Relaxed structures: TiCu2Al

In TiCu2Al, one Ti atom in 8 was replaced by Ga or Re. All runs used one cell of 32 atoms, in which the atoms and the lattice relaxed.

TiCu2Al (Fm-3m), relaxed in HSEsol:
{"group": "Fm-3m", "cell": {"a": 5.95}, "sites": [["Al", "4b", 0, 0, 0.5], ["Cu", "8c", 0.25, 0.25, 0.25], ["Ti", "4a", 0, 0, 0]]}

Ga substituting for Ti in TiCu2Al (Fm-3m), 1 in 8, relaxed in r2SCAN:
{"group": "Fm-3m", "cell": {"a": 11.962}, "sites": [["Al", "8c", 0.25, 0.25, 0.25], ["Al", "24e", 0, 0, 0.2514], ["Cu", "32f", 0.1219, 0.1219, 0.1219], ["Cu", "32f", 0.1259, 0.1259, 0.3741], ["Ga", "4a", 0, 0, 0], ["Ti", "4b", 0, 0, 0.5], ["Ti", "24d", 0, 0.25, 0.25]]}

Ga substituting for Ti in TiCu2Al (Fm-3m), 1 in 8, relaxed in PBEsol:
{"group": "Fm-3m", "cell": {"a": 11.92}, "sites": [["Al", "8c", 0.25, 0.25, 0.25], ["Al", "24e", 0, 0, 0.2516], ["Cu", "32f", 0.1223, 0.1223, 0.1223], ["Cu", "32f", 0.1259, 0.1259, 0.3741], ["Ga", "4a", 0, 0, 0], ["Ti", "4b", 0, 0, 0.5], ["Ti", "24d", 0, 0.25, 0.25]]}

Ga substituting for Ti in TiCu2Al (Fm-3m), 1 in 8, relaxed in r2SCAN+SOC:
{"group": "Fm-3m", "cell": {"a": 11.962}, "sites": [["Al", "8c", 0.25, 0.25, 0.25], ["Al", "24e", 0, 0, 0.2514], ["Cu", "32f", 0.1219, 0.1219, 0.1219], ["Cu", "32f", 0.1259, 0.1259, 0.3741], ["Ga", "4a", 0, 0, 0], ["Ti", "4b", 0, 0, 0.5], ["Ti", "24d", 0, 0.25, 0.25]]}

Ga substituting for Ti in TiCu2Al (Fm-3m), 1 in 8, relaxed in HSE06:
{"group": "Fm-3m", "cell": {"a": 12.027}, "sites": [["Al", "8c", 0.25, 0.25, 0.25], ["Al", "24e", 0, 0, 0.2517], ["Cu", "32f", 0.1222, 0.1222, 0.1222], ["Cu", "32f", 0.126, 0.126, 0.374], ["Ga", "4a", 0, 0, 0], ["Ti", "4b", 0, 0, 0.5], ["Ti", "24d", 0, 0.25, 0.25]]}

Ga substituting for Ti in TiCu2Al (Fm-3m), 1 in 8, relaxed in HSEsol:
{"group": "Fm-3m", "cell": {"a": 11.912}, "sites": [["Al", "8c", 0.25, 0.25, 0.25], ["Al", "24e", 0, 0, 0.2515], ["Cu", "32f", 0.1221, 0.1221, 0.1221], ["Cu", "32f", 0.126, 0.126, 0.374], ["Ga", "4a", 0, 0, 0], ["Ti", "4b", 0, 0, 0.5], ["Ti", "24d", 0, 0.25, 0.25]]}

Re substituting for Ti in TiCu2Al (Fm-3m), 1 in 8, relaxed in r2SCAN:
{"group": "Fm-3m", "cell": {"a": 11.942}, "sites": [["Al", "8c", 0.25, 0.25, 0.25], ["Al", "24e", 0, 0, 0.2459], ["Cu", "32f", 0.125, 0.125, 0.375], ["Cu", "32f", 0.1272, 0.1272, 0.1272], ["Re", "4a", 0, 0, 0], ["Ti", "4b", 0, 0, 0.5], ["Ti", "24d", 0, 0.25, 0.25]]}

Re substituting for Ti in TiCu2Al (Fm-3m), 1 in 8, relaxed in PBEsol:
{"group": "Fm-3m", "cell": {"a": 11.898}, "sites": [["Al", "8c", 0.25, 0.25, 0.25], ["Al", "24e", 0, 0, 0.2463], ["Cu", "32f", 0.125, 0.125, 0.375], ["Cu", "32f", 0.1271, 0.1271, 0.1271], ["Re", "4a", 0, 0, 0], ["Ti", "4b", 0, 0, 0.5], ["Ti", "24d", 0, 0.25, 0.25]]}

Re substituting for Ti in TiCu2Al (Fm-3m), 1 in 8, relaxed in r2SCAN+SOC:
{"group": "Fm-3m", "cell": {"a": 11.943}, "sites": [["Al", "8c", 0.25, 0.25, 0.25], ["Al", "24e", 0, 0, 0.2461], ["Cu", "32f", 0.125, 0.125, 0.375], ["Cu", "32f", 0.1271, 0.1271, 0.1271], ["Re", "4a", 0, 0, 0], ["Ti", "4b", 0, 0, 0.5], ["Ti", "24d", 0, 0.25, 0.25]]}

Re substituting for Ti in TiCu2Al (Fm-3m), 1 in 8, relaxed in HSE06:
{"group": "Fm-3m", "cell": {"a": 11.986}, "sites": [["Al", "8c", 0.25, 0.25, 0.25], ["Al", "24e", 0, 0, 0.2449], ["Cu", "32f", 0.1253, 0.1253, 0.3747], ["Cu", "32f", 0.1276, 0.1276, 0.1276], ["Re", "4a", 0, 0, 0], ["Ti", "4b", 0, 0, 0.5], ["Ti", "24d", 0, 0.25, 0.25]]}

Re substituting for Ti in TiCu2Al (Fm-3m), 1 in 8, relaxed in HSEsol:
{"group": "Fm-3m", "cell": {"a": 11.878}, "sites": [["Al", "8c", 0.25, 0.25, 0.25], ["Al", "24e", 0, 0, 0.245], ["Cu", "32f", 0.1253, 0.1253, 0.3747], ["Cu", "32f", 0.1277, 0.1277, 0.1277], ["Re", "4a", 0, 0, 0], ["Ti", "4b", 0, 0, 0.5], ["Ti", "24d", 0, 0.25, 0.25]]}
